Relaxed structures: Al2AsSb

In Al2AsSb, one Sb atom in 18 was replaced by Si, Ge or Se. All runs used one cell of 72 atoms, in which the atoms and the lattice relaxed.

Al2AsSb (C2/m), relaxed in PBEsol:
{"group": "C2/m", "cell": {"a": 6.52, "b": 3.812, "c": 6.963, "beta": 108.7}, "sites": [["Al", "4i", 0.2411, 0, 0.2205], ["As", "2b", 0, 0.5, 0], ["Sb", "2c", 0, 0, 0.5]]}

Si substituting for Sb in Al2AsSb (C2/m), 1 in 18, relaxed in PBEsol:
{"group": "C2/m", "cell": {"a": 19.46, "b": 11.404, "c": 13.354, "beta": 98.81}, "sites": [["Al", "4i", 0.0398, 0, 0.3616], ["Al", "4i", 0.0401, 0.5, 0.8612], ["Al", "4i", 0.1175, 0.5, 0.6308], ["Al", "4i", 0.1277, 0, 0.1487], ["Al", "4i", 0.2057, 0, 0.8606], ["Al", "4i", 0.2063, 0.5, 0.3585], ["Al", "8j", 0.0358, 0.347, 0.3696], ["Al", "8j", 0.038, 0.1666, 0.8579], ["Al", "8j", 0.1263, 0.3311, 0.1422], ["Al", "8j", 0.127, 0.1675, 0.6401], ["Al", "8j", 0.2065, 0.335, 0.8609], ["Al", "8j", 0.2073, 0.1665, 0.3605], ["As", "4i", 0.0829, 0.5, 0.2495], ["As", "4i", 0.0831, 0, 0.7495], ["As", "4i", 0.2472, 0.5, 0.7474], ["As", "8j", 0.0832, 0.169, 0.2548], ["As", "8j", 0.0834, 0.3336, 0.7509], ["As", "8j", 0.2496, 0.167, 0.751], ["Sb", "2a", 0, 0, 0], ["Sb", "4g", 0, 0.3325, 0], ["Sb", "4h", 0, 0.1672, 0.5], ["Sb", "4i", 0.166, 0.5, 0.0027], ["Sb", "4i", 0.1672, 0, 0.501], ["Sb", "8j", 0.1651, 0.1659, 0.0004], ["Sb", "8j", 0.1664, 0.3338, 0.4992], ["Si", "2d", 0, 0.5, 0.5]]}

Si substituting for Sb in Al2AsSb (C2/m), 1 in 18, relaxed in HSE12s:
{"group": "C2/m", "cell": {"a": 19.513, "b": 11.407, "c": 13.376, "beta": 99.05}, "sites": [["Al", "4i", 0.0397, 0, 0.3618], ["Al", "4i", 0.0399, 0.5, 0.8604], ["Al", "4i", 0.1177, 0.5, 0.6304], ["Al", "4i", 0.1279, 0, 0.1494], ["Al", "4i", 0.2059, 0, 0.8612], ["Al", "4i", 0.2067, 0.5, 0.3592], ["Al", "8j", 0.0357, 0.3479, 0.3715], ["Al", "8j", 0.0377, 0.1669, 0.8576], ["Al", "8j", 0.1263, 0.3312, 0.1432], ["Al", "8j", 0.127, 0.1669, 0.6401], ["Al", "8j", 0.2063, 0.3354, 0.8598], ["Al", "8j", 0.2073, 0.1668, 0.361], ["As", "4i", 0.0831, 0.5, 0.2504], ["As", "4i", 0.0832, 0, 0.7498], ["As", "4i", 0.2474, 0.5, 0.7479], ["As", "8j", 0.0828, 0.3335, 0.7503], ["As", "8j", 0.0836, 0.1677, 0.2536], ["As", "8j", 0.2495, 0.1667, 0.7507], ["Sb", "2a", 0, 0, 0], ["Sb", "4g", 0, 0.3332, 0], ["Sb", "4h", 0, 0.1668, 0.5], ["Sb", "4i", 0.1652, 0.5, 0.0027], ["Sb", "4i", 0.167, 0, 0.5003], ["Sb", "8j", 0.1653, 0.1669, 0.9999], ["Sb", "8j", 0.1662, 0.3334, 0.4993], ["Si", "2d", 0, 0.5, 0.5]]}

Si substituting for Sb in Al2AsSb (C2/m), 1 in 18, relaxed in HSE06:
{"group": "C2/m", "cell": {"a": 19.535, "b": 11.413, "c": 13.385, "beta": 99.1}, "sites": [["Al", "4i", 0.0397, 0, 0.362], ["Al", "4i", 0.0399, 0.5, 0.8605], ["Al", "4i", 0.1176, 0.5, 0.6301], ["Al", "4i", 0.1278, 0, 0.1495], ["Al", "4i", 0.2059, 0, 0.8614], ["Al", "4i", 0.2067, 0.5, 0.3593], ["Al", "8j", 0.0358, 0.3479, 0.3717], ["Al", "8j", 0.0378, 0.1669, 0.8578], ["Al", "8j", 0.1263, 0.3312, 0.1431], ["Al", "8j", 0.127, 0.1669, 0.64], ["Al", "8j", 0.2063, 0.3354, 0.86], ["Al", "8j", 0.2074, 0.1669, 0.361], ["As", "4i", 0.0831, 0.5, 0.2505], ["As", "4i", 0.0832, 0, 0.7499], ["As", "4i", 0.2474, 0.5, 0.7479], ["As", "8j", 0.0829, 0.3335, 0.7502], ["As", "8j", 0.0835, 0.1679, 0.2538], ["As", "8j", 0.2495, 0.1666, 0.7508], ["Sb", "2a", 0, 0, 0], ["Sb", "4g", 0, 0.3333, 0], ["Sb", "4h", 0, 0.1667, 0.5], ["Sb", "4i", 0.1652, 0.5, 0.0027], ["Sb", "4i", 0.167, 0, 0.5003], ["Sb", "8j", 0.1652, 0.1669, 0], ["Sb", "8j", 0.1662, 0.3334, 0.4993], ["Si", "2d", 0, 0.5, 0.5]]}

Ge substituting for Sb in Al2AsSb (C2/m), 1 in 18, relaxed in PBEsol:
{"group": "C2/m", "cell": {"a": 19.458, "b": 11.403, "c": 13.377, "beta": 98.75}, "sites": [["Al", "4i", 0.0403, 0, 0.3623], ["Al", "4i", 0.0406, 0.5, 0.8629], ["Al", "4i", 0.1208, 0.5, 0.6358], ["Al", "4i", 0.1273, 0, 0.1459], ["Al", "4i", 0.2056, 0.5, 0.3576], ["Al", "4i", 0.2056, 0, 0.859], ["Al", "8j", 0.0364, 0.3433, 0.3645], ["Al", "8j", 0.0381, 0.1659, 0.8584], ["Al", "8j", 0.1266, 0.3308, 0.141], ["Al", "8j", 0.1271, 0.1681, 0.6405], ["Al", "8j", 0.2071, 0.3348, 0.8616], ["Al", "8j", 0.2072, 0.1661, 0.3611], ["As", "4i", 0.0826, 0.5, 0.2478], ["As", "4i", 0.0828, 0, 0.7485], ["As", "4i", 0.2481, 0.5, 0.7481], ["As", "8j", 0.0833, 0.1683, 0.254], ["As", "8j", 0.0838, 0.3335, 0.7521], ["As", "8j", 0.2498, 0.1675, 0.7503], ["Ge", "2d", 0, 0.5, 0.5], ["Sb", "2a", 0, 0, 0], ["Sb", "4g", 0, 0.3316, 0], ["Sb", "4h", 0, 0.1693, 0.5], ["Sb", "4i", 0.1669, 0.5, 0.003], ["Sb", "4i", 0.1675, 0, 0.5019], ["Sb", "8j", 0.1653, 0.1653, 0.9996], ["Sb", "8j", 0.1653, 0.3349, 0.499]]}

Ge substituting for Sb in Al2AsSb (C2/m), 1 in 18, relaxed in HSE12s:
{"group": "C2/m", "cell": {"a": 19.501, "b": 11.395, "c": 13.414, "beta": 98.91}, "sites": [["Al", "4i", 0.0404, 0, 0.3625], ["Al", "4i", 0.0404, 0.5, 0.8639], ["Al", "4i", 0.1222, 0.5, 0.6386], ["Al", "4i", 0.1273, 0, 0.145], ["Al", "4i", 0.2056, 0.5, 0.3574], ["Al", "4i", 0.2057, 0, 0.8591], ["Al", "8j", 0.0365, 0.3424, 0.3629], ["Al", "8j", 0.038, 0.166, 0.8589], ["Al", "8j", 0.1266, 0.3306, 0.1406], ["Al", "8j", 0.1272, 0.1679, 0.6412], ["Al", "8j", 0.2069, 0.1661, 0.3615], ["Al", "8j", 0.2072, 0.335, 0.8617], ["As", "4i", 0.0826, 0.5, 0.2475], ["As", "4i", 0.0827, 0, 0.7484], ["As", "4i", 0.2487, 0.5, 0.7487], ["As", "8j", 0.0835, 0.1676, 0.2528], ["As", "8j", 0.0837, 0.3335, 0.7526], ["As", "8j", 0.2499, 0.1676, 0.7496], ["Ge", "2d", 0, 0.5, 0.5], ["Sb", "2a", 0, 0, 0], ["Sb", "4g", 0, 0.3316, 0], ["Sb", "4h", 0, 0.1704, 0.5], ["Sb", "4i", 0.1668, 0.5, 0.0036], ["Sb", "4i", 0.1673, 0, 0.5014], ["Sb", "8j", 0.1642, 0.3359, 0.499], ["Sb", "8j", 0.1655, 0.1655, 0.9991]]}

Ge substituting for Sb in Al2AsSb (C2/m), 1 in 18, relaxed in HSE06:
{"group": "C2/m", "cell": {"a": 19.52, "b": 11.401, "c": 13.423, "beta": 98.94}, "sites": [["Al", "4i", 0.0404, 0, 0.3626], ["Al", "4i", 0.0405, 0.5, 0.864], ["Al", "4i", 0.122, 0.5, 0.6382], ["Al", "4i", 0.1273, 0, 0.1451], ["Al", "4i", 0.2056, 0.5, 0.3575], ["Al", "4i", 0.2058, 0, 0.8594], ["Al", "8j", 0.0365, 0.3425, 0.3633], ["Al", "8j", 0.038, 0.1661, 0.859], ["Al", "8j", 0.1266, 0.3306, 0.1406], ["Al", "8j", 0.1271, 0.1679, 0.6411], ["Al", "8j", 0.207, 0.1661, 0.3615], ["Al", "8j", 0.2072, 0.335, 0.8618], ["As", "4i", 0.0825, 0.5, 0.2477], ["As", "4i", 0.0827, 0, 0.7486], ["As", "4i", 0.2486, 0.5, 0.7487], ["As", "8j", 0.0834, 0.1676, 0.2529], ["As", "8j", 0.0837, 0.3335, 0.7525], ["As", "8j", 0.2499, 0.1676, 0.7497], ["Ge", "2d", 0, 0.5, 0.5], ["Sb", "2a", 0, 0, 0], ["Sb", "4g", 0, 0.3317, 0], ["Sb", "4h", 0, 0.1702, 0.5], ["Sb", "4i", 0.1668, 0.5, 0.0036], ["Sb", "4i", 0.1672, 0, 0.5015], ["Sb", "8j", 0.1644, 0.3358, 0.499], ["Sb", "8j", 0.1655, 0.1655, 0.9991]]}

Se substituting for Sb in Al2AsSb (C2/m), 1 in 18, relaxed in PBEsol:
{"group": "C2/m", "cell": {"a": 19.713, "b": 11.404, "c": 13.241, "beta": 99.51}, "sites": [["Al", "4i", 0.0384, 0, 0.3597], ["Al", "4i", 0.0394, 0.5, 0.8569], ["Al", "4i", 0.1234, 0.5, 0.6309], ["Al", "4i", 0.1261, 0, 0.1436], ["Al", "4i", 0.2071, 0, 0.8664], ["Al", "4i", 0.2089, 0.5, 0.3614], ["Al", "8j", 0.0397, 0.337, 0.37], ["Al", "8j", 0.0399, 0.1683, 0.8601], ["Al", "8j", 0.1256, 0.3342, 0.1425], ["Al", "8j", 0.1275, 0.1636, 0.6394], ["Al", "8j", 0.2053, 0.334, 0.8598], ["Al", "8j", 0.2072, 0.1682, 0.3593], ["As", "4i", 0.0829, 0.5, 0.257], ["As", "4i", 0.0843, 0, 0.7518], ["As", "4i", 0.2495, 0.5, 0.7516], ["As", "8j", 0.0821, 0.3349, 0.7447], ["As", "8j", 0.0825, 0.1683, 0.2513], ["As", "8j", 0.2499, 0.1654, 0.7518], ["Sb", "2a", 0, 0, 0], ["Sb", "4g", 0, 0.3364, 0], ["Sb", "4h", 0, 0.1656, 0.5], ["Sb", "4i", 0.1637, 0.5, 0.0009], ["Sb", "4i", 0.166, 0, 0.4949], ["Sb", "8j", 0.1658, 0.1694, 0.0007], ["Sb", "8j", 0.1673, 0.3325, 0.5008], ["Se", "2d", 0, 0.5, 0.5]]}

Se substituting for Sb in Al2AsSb (C2/m), 1 in 18, relaxed in HSE12s:
{"group": "C2/m", "cell": {"a": 19.75, "b": 11.421, "c": 13.252, "beta": 99.77}, "sites": [["Al", "4i", 0.0379, 0, 0.36], ["Al", "4i", 0.0396, 0.5, 0.8555], ["Al", "4i", 0.1224, 0.5, 0.6292], ["Al", "4i", 0.1257, 0, 0.1451], ["Al", "4i", 0.2077, 0, 0.869], ["Al", "4i", 0.2092, 0.5, 0.3625], ["Al", "8j", 0.0398, 0.169, 0.8606], ["Al", "8j", 0.04, 0.3367, 0.3715], ["Al", "8j", 0.1255, 0.3345, 0.1433], ["Al", "8j", 0.1275, 0.1618, 0.6396], ["Al", "8j", 0.2054, 0.3341, 0.8578], ["Al", "8j", 0.2073, 0.1693, 0.3606], ["As", "4i", 0.0827, 0.5, 0.2591], ["As", "4i", 0.0847, 0, 0.7526], ["As", "4i", 0.2494, 0, 0.2457], ["As", "8j", 0.082, 0.3354, 0.7435], ["As", "8j", 0.0822, 0.1686, 0.2499], ["As", "8j", 0.2498, 0.3353, 0.2489], ["Sb", "2a", 0, 0, 0], ["Sb", "4g", 0, 0.3393, 0], ["Sb", "4h", 0, 0.1655, 0.5], ["Sb", "4i", 0.1623, 0.5, 0.0014], ["Sb", "4i", 0.1656, 0, 0.4919], ["Sb", "8j", 0.1655, 0.1723, 0.9989], ["Sb", "8j", 0.1671, 0.3322, 0.5022], ["Se", "2d", 0, 0.5, 0.5]]}

Se substituting for Sb in Al2AsSb (C2/m), 1 in 18, relaxed in HSE06:
{"group": "C2/m", "cell": {"a": 19.767, "b": 11.431, "c": 13.258, "beta": 99.78}, "sites": [["Al", "4i", 0.0379, 0, 0.36], ["Al", "4i", 0.0395, 0.5, 0.8556], ["Al", "4i", 0.1226, 0.5, 0.6294], ["Al", "4i", 0.1257, 0, 0.1448], ["Al", "4i", 0.2078, 0, 0.869], ["Al", "4i", 0.2092, 0.5, 0.3628], ["Al", "8j", 0.0398, 0.169, 0.8608], ["Al", "8j", 0.0401, 0.3365, 0.3715], ["Al", "8j", 0.1254, 0.3346, 0.1431], ["Al", "8j", 0.1275, 0.1617, 0.6394], ["Al", "8j", 0.2055, 0.334, 0.8579], ["Al", "8j", 0.2073, 0.1694, 0.3607], ["As", "4i", 0.0827, 0.5, 0.259], ["As", "4i", 0.0847, 0, 0.7529], ["As", "4i", 0.2495, 0, 0.2461], ["As", "8j", 0.082, 0.3352, 0.7436], ["As", "8j", 0.0823, 0.1686, 0.25], ["As", "8j", 0.2498, 0.3354, 0.2488], ["Sb", "2a", 0, 0, 0], ["Sb", "4g", 0, 0.3391, 0], ["Sb", "4h", 0, 0.1653, 0.5], ["Sb", "4i", 0.1624, 0.5, 0.0011], ["Sb", "4i", 0.1655, 0, 0.492], ["Sb", "8j", 0.1655, 0.1723, 0.9993], ["Sb", "8j", 0.1671, 0.3322, 0.5022], ["Se", "2d", 0, 0.5, 0.5]]}
